Tetragonal In2Ga3As4Sb from first principles

The starting structure is that of GaAs (F-43m), with 2/5 of the Ga replaced by In and 1/5 of the As replaced by Sb in one ordered arrangement.

Method
VASP relaxed the cell in r2SCAN, with PBE PAW potentials (Ga_d, As, In_d, Sb), a 450 eV cutoff, Gaussian smearing of 0.02 eV. A copy was also relaxed with PBEsol (VASP) and the machine-learned potential PET-MAD-S 1.6+D3(BJ).

Computing times, on virtual CPUs of a shared Intel Xeon server
Method | k-points | One run
r2SCAN (VASP) | 6×6×6 | 3 min on 2 CPUs
PBEsol (VASP) | 6×6×6 | 3.8 min on 1 CPU
PET-MAD-S 1.6+D3(BJ) | n/a | under 1 s on 1 CPU
One run is the wall time to compute the 10-atom cell from scratch, at fixed geometry with those k-points, plus any analysis of its bands, orbitals and charges, which differs between methods.

Spin-orbit coupling is left out of the properties listed below, though the crystal holds Sb.

Structure
data_In2Ga3As4Sb
_symmetry_space_group_name_H-M 'I-4m2'
_symmetry_Int_Tables_number 119
_cell_length_a 4.19
_cell_length_b 4.19
_cell_length_c 29.788
_cell_angle_alpha 90
_cell_angle_beta 90
_cell_angle_gamma 90
loop_
_atom_site_label
_atom_site_fract_x
_atom_site_fract_y
_atom_site_fract_z
Ga1 0 0 0.0914
Ga2 0 0 0.5
As1 0.5 0 0.1366
As2 0 0.5 0.0457
In1 0 0 0.3102
Sb1 0 0.5 0.25

Properties
Method | Band gap (eV) | Formation energy (eV/atom) | Volume per atom (Å³) | Bulk modulus (GPa)
r2SCAN | 0.10 | −0.344 | 26.15 | n/a
PBEsol | 0.00 | −0.192 | 25.97 | 59
PET-MAD-S 1.6+D3(BJ) | n/a | −0.336 | 25.73 | 59

The r2SCAN gap is so narrow that the bands may be crossed or inverted.

Stability
At 0 K, PBEsol finds no imaginary vibration at the zone centre.